Relaxed structures: Y2RuNi3Ga4

In Y2RuNi3Ga4, one Ga atom in 16 (site 2 of 3) was replaced by Al, Zn or Sn. All runs used one cell of 40 atoms, in which the atoms and the lattice relaxed.

Y2RuNi3Ga4 (P-4m2), relaxed in r2SCAN:
{"group": "P-4m2", "cell": {"a": 4.137, "c": 9.58}, "sites": [["Ga", "1c", 0.5, 0.5, 0.5], ["Ga", "1d", 0, 0, 0.5], ["Ga", "2g", 0, 0.5, 0.8677], ["Ni", "1a", 0, 0, 0], ["Ni", "2g", 0, 0.5, 0.6242], ["Ru", "1b", 0.5, 0.5, 0], ["Y", "2g", 0, 0.5, 0.2441]]}

Y2RuNi3Ga4 (P-4m2), relaxed in PBEsol:
{"group": "P-4m2", "cell": {"a": 4.088, "c": 9.634}, "sites": [["Ga", "1c", 0.5, 0.5, 0.5], ["Ga", "1d", 0, 0, 0.5], ["Ga", "2g", 0, 0.5, 0.866], ["Ni", "1a", 0, 0, 0], ["Ni", "2g", 0, 0.5, 0.6258], ["Ru", "1b", 0.5, 0.5, 0], ["Y", "2g", 0, 0.5, 0.2453]]}

Y2RuNi3Ga4 (P-4m2), relaxed in HSE12s:
{"group": "P-4m2", "cell": {"a": 4.188, "c": 9.364}, "sites": [["Ga", "1c", 0.5, 0.5, 0.5], ["Ga", "1d", 0, 0, 0.5], ["Ga", "2g", 0, 0.5, 0.8698], ["Ni", "1a", 0, 0, 0], ["Ni", "2g", 0, 0.5, 0.6203], ["Ru", "1b", 0.5, 0.5, 0], ["Y", "2g", 0, 0.5, 0.2397]]}

Y2RuNi3Ga4 (P-4m2), relaxed in HSE06:
{"group": "P-4m2", "cell": {"a": 4.178, "c": 9.435}, "sites": [["Ga", "1c", 0.5, 0.5, 0.5], ["Ga", "1d", 0, 0, 0.5], ["Ga", "2g", 0, 0.5, 0.8694], ["Ni", "1a", 0, 0, 0], ["Ni", "2g", 0, 0.5, 0.6217], ["Ru", "1b", 0.5, 0.5, 0], ["Y", "2g", 0, 0.5, 0.241]]}

Al substituting for Ga (site 2 of 3) in Y2RuNi3Ga4 (P-4m2), 1 in 16, relaxed in r2SCAN:
{"group": "I-4m2", "cell": {"a": 8.262, "c": 19.223}, "sites": [["Al", "2a", 0, 0, 0], ["Ga", "2b", 0, 0, 0.5], ["Ga", "4f", 0, 0.5, 0.5002], ["Ga", "8g", 0.2476, 0.2476, 0], ["Ga", "8i", 0, 0.2498, 0.1844], ["Ga", "8i", 0, 0.25, 0.6833], ["Ni", "2c", 0, 0.5, 0.25], ["Ni", "2d", 0, 0.5, 0.75], ["Ni", "4e", 0, 0, 0.2506], ["Ni", "8i", 0, 0.2495, 0.5617], ["Ni", "8i", 0, 0.2506, 0.0631], ["Ru", "8h", 0.2494, 0.2506, 0.75], ["Y", "8i", 0, 0.2495, 0.3723], ["Y", "8i", 0, 0.2504, 0.8715]]}

Al substituting for Ga (site 2 of 3) in Y2RuNi3Ga4 (P-4m2), 1 in 16, relaxed in PBEsol:
{"group": "I-4m2", "cell": {"a": 8.159, "c": 19.363}, "sites": [["Al", "2a", 0, 0, 0], ["Ga", "2b", 0, 0, 0.5], ["Ga", "4f", 0, 0.5, 0.5003], ["Ga", "8g", 0.2481, 0.2481, 0], ["Ga", "8i", 0, 0.2498, 0.1834], ["Ga", "8i", 0, 0.2499, 0.6826], ["Ni", "2c", 0, 0.5, 0.25], ["Ni", "2d", 0, 0.5, 0.75], ["Ni", "4e", 0, 0, 0.2505], ["Ni", "8i", 0, 0.2495, 0.5628], ["Ni", "8i", 0, 0.2506, 0.0639], ["Ru", "8h", 0.2495, 0.2505, 0.75], ["Y", "8i", 0, 0.2494, 0.373], ["Y", "8i", 0, 0.2507, 0.8721]]}

Al substituting for Ga (site 2 of 3) in Y2RuNi3Ga4 (P-4m2), 1 in 16, relaxed in HSE12s:
{"group": "I-4m2", "cell": {"a": 8.367, "c": 18.771}, "sites": [["Al", "2a", 0, 0, 0], ["Ga", "2b", 0, 0, 0.5], ["Ga", "4f", 0, 0.5, 0.5001], ["Ga", "8g", 0.2483, 0.2483, 0], ["Ga", "8i", 0, 0.2497, 0.1853], ["Ga", "8i", 0, 0.25, 0.6843], ["Ni", "2c", 0, 0.5, 0.25], ["Ni", "2d", 0, 0.5, 0.75], ["Ni", "4e", 0, 0, 0.2506], ["Ni", "8i", 0, 0.2494, 0.0608], ["Ni", "8i", 0, 0.2495, 0.5598], ["Ru", "8h", 0.2493, 0.2507, 0.75], ["Y", "8i", 0, 0.2499, 0.3699], ["Y", "8i", 0, 0.2503, 0.8694]]}

Al substituting for Ga (site 2 of 3) in Y2RuNi3Ga4 (P-4m2), 1 in 16, relaxed in HSE06:
{"group": "I-4m2", "cell": {"a": 8.35, "c": 18.899}, "sites": [["Al", "2a", 0, 0, 0], ["Ga", "2b", 0, 0, 0.5], ["Ga", "4f", 0, 0.5, 0.5004], ["Ga", "8g", 0.2482, 0.2482, 0], ["Ga", "8i", 0, 0.2497, 0.1849], ["Ga", "8i", 0, 0.25, 0.6844], ["Ni", "2c", 0, 0.5, 0.25], ["Ni", "2d", 0, 0.5, 0.75], ["Ni", "4e", 0, 0, 0.2504], ["Ni", "8i", 0, 0.2493, 0.5606], ["Ni", "8i", 0, 0.2499, 0.0614], ["Ru", "8h", 0.2498, 0.2502, 0.75], ["Y", "8i", 0, 0.2496, 0.3707], ["Y", "8i", 0, 0.2505, 0.8698]]}

Zn substituting for Ga (site 2 of 3) in Y2RuNi3Ga4 (P-4m2), 1 in 16, relaxed in r2SCAN:
{"group": "I-4m2", "cell": {"a": 8.265, "c": 19.199}, "sites": [["Ga", "2b", 0, 0, 0.5], ["Ga", "4f", 0, 0.5, 0.5008], ["Ga", "8g", 0.2486, 0.2486, 0], ["Ga", "8i", 0, 0.2495, 0.1841], ["Ga", "8i", 0, 0.25, 0.6836], ["Ni", "2c", 0, 0.5, 0.25], ["Ni", "2d", 0, 0.5, 0.75], ["Ni", "4e", 0, 0, 0.2502], ["Ni", "8i", 0, 0.2495, 0.562], ["Ni", "8i", 0, 0.2522, 0.0627], ["Ru", "8h", 0.2498, 0.2502, 0.75], ["Y", "8i", 0, 0.2499, 0.3722], ["Y", "8i", 0, 0.2502, 0.8718], ["Zn", "2a", 0, 0, 0]]}

Zn substituting for Ga (site 2 of 3) in Y2RuNi3Ga4 (P-4m2), 1 in 16, relaxed in PBEsol:
{"group": "I-4m2", "cell": {"a": 8.156, "c": 19.355}, "sites": [["Ga", "2b", 0, 0, 0.5], ["Ga", "4f", 0, 0.5, 0.5008], ["Ga", "8g", 0.2486, 0.2486, 0], ["Ga", "8i", 0, 0.2495, 0.1833], ["Ga", "8i", 0, 0.25, 0.6828], ["Ni", "2c", 0, 0.5, 0.25], ["Ni", "2d", 0, 0.5, 0.75], ["Ni", "4e", 0, 0, 0.2502], ["Ni", "8i", 0, 0.2495, 0.563], ["Ni", "8i", 0, 0.2522, 0.0637], ["Ru", "8h", 0.2498, 0.2502, 0.75], ["Y", "8i", 0, 0.2499, 0.3729], ["Y", "8i", 0, 0.2501, 0.8725], ["Zn", "2a", 0, 0, 0]]}

Zn substituting for Ga (site 2 of 3) in Y2RuNi3Ga4 (P-4m2), 1 in 16, relaxed in HSE06:
{"group": "I-4m2", "cell": {"a": 8.35, "c": 18.913}, "sites": [["Ga", "2b", 0, 0, 0.5], ["Ga", "4f", 0, 0.5, 0.5014], ["Ga", "8g", 0.2483, 0.2483, 0], ["Ga", "8i", 0, 0.2494, 0.1853], ["Ga", "8i", 0, 0.25, 0.6842], ["Ni", "2c", 0, 0.5, 0.25], ["Ni", "2d", 0, 0.5, 0.75], ["Ni", "4e", 0, 0, 0.2505], ["Ni", "8i", 0, 0.2493, 0.5607], ["Ni", "8i", 0, 0.2538, 0.0619], ["Ru", "8h", 0.2492, 0.2508, 0.75], ["Y", "8i", 0, 0.25, 0.8701], ["Y", "8i", 0, 0.2501, 0.3708], ["Zn", "2a", 0, 0, 0]]}

Sn substituting for Ga (site 2 of 3) in Y2RuNi3Ga4 (P-4m2), 1 in 16, relaxed in r2SCAN:
{"group": "I-4m2", "cell": {"a": 8.294, "c": 19.286}, "sites": [["Ga", "2b", 0, 0, 0.5], ["Ga", "4f", 0, 0.5, 0.502], ["Ga", "8g", 0.2476, 0.2476, 0.5], ["Ga", "8i", 0, 0.2486, 0.6844], ["Ga", "8i", 0, 0.2502, 0.1847], ["Ni", "2c", 0, 0.5, 0.25], ["Ni", "2d", 0, 0.5, 0.75], ["Ni", "4e", 0, 0, 0.2498], ["Ni", "8i", 0, 0.2495, 0.5632], ["Ni", "8i", 0, 0.2608, 0.0641], ["Ru", "8h", 0.2499, 0.2501, 0.75], ["Sn", "2a", 0, 0, 0], ["Y", "8i", 0, 0.251, 0.3721], ["Y", "8i", 0, 0.2535, 0.8699]]}

Sn substituting for Ga (site 2 of 3) in Y2RuNi3Ga4 (P-4m2), 1 in 16, relaxed in PBEsol:
{"group": "I-4m2", "cell": {"a": 8.207, "c": 19.347}, "sites": [["Ga", "2b", 0, 0, 0.5], ["Ga", "4f", 0, 0.5, 0.5025], ["Ga", "8g", 0.2475, 0.2475, 0.5], ["Ga", "8i", 0, 0.2485, 0.6838], ["Ga", "8i", 0, 0.2501, 0.1838], ["Ni", "2c", 0, 0.5, 0.25], ["Ni", "2d", 0, 0.5, 0.75], ["Ni", "4e", 0, 0, 0.2497], ["Ni", "8i", 0, 0.2492, 0.564], ["Ni", "8i", 0, 0.2612, 0.0645], ["Ru", "8h", 0.25, 0.25, 0.25], ["Sn", "2a", 0, 0, 0], ["Y", "8i", 0, 0.251, 0.3726], ["Y", "8i", 0, 0.2532, 0.8704]]}

Sn substituting for Ga (site 2 of 3) in Y2RuNi3Ga4 (P-4m2), 1 in 16, relaxed in HSE12s:
{"group": "I-4m2", "cell": {"a": 8.396, "c": 18.83}, "sites": [["Ga", "2b", 0, 0, 0.5], ["Ga", "4f", 0, 0.5, 0.5017], ["Ga", "8g", 0.2481, 0.2481, 0.5], ["Ga", "8i", 0, 0.2489, 0.6852], ["Ga", "8i", 0, 0.2499, 0.1858], ["Ni", "2c", 0, 0.5, 0.25], ["Ni", "2d", 0, 0.5, 0.75], ["Ni", "4e", 0, 0, 0.2501], ["Ni", "8i", 0, 0.2497, 0.561], ["Ni", "8i", 0, 0.2598, 0.0621], ["Ru", "8h", 0.25, 0.25, 0.75], ["Sn", "2a", 0, 0, 0], ["Y", "8i", 0, 0.2508, 0.37], ["Y", "8i", 0, 0.2532, 0.8681]]}

Sn substituting for Ga (site 2 of 3) in Y2RuNi3Ga4 (P-4m2), 1 in 16, relaxed in HSE06:
{"group": "I-4m2", "cell": {"a": 8.377, "c": 18.975}, "sites": [["Ga", "2b", 0, 0, 0.5], ["Ga", "4f", 0, 0.5, 0.5017], ["Ga", "8g", 0.248, 0.248, 0.5], ["Ga", "8i", 0, 0.2488, 0.6851], ["Ga", "8i", 0, 0.2499, 0.1856], ["Ni", "2c", 0, 0.5, 0.25], ["Ni", "2d", 0, 0.5, 0.75], ["Ni", "4e", 0, 0, 0.25], ["Ni", "8i", 0, 0.2497, 0.5617], ["Ni", "8i", 0, 0.2599, 0.0628], ["Ru", "8h", 0.2499, 0.2501, 0.75], ["Sn", "2a", 0, 0, 0], ["Y", "8i", 0, 0.2509, 0.3706], ["Y", "8i", 0, 0.2532, 0.8688]]}
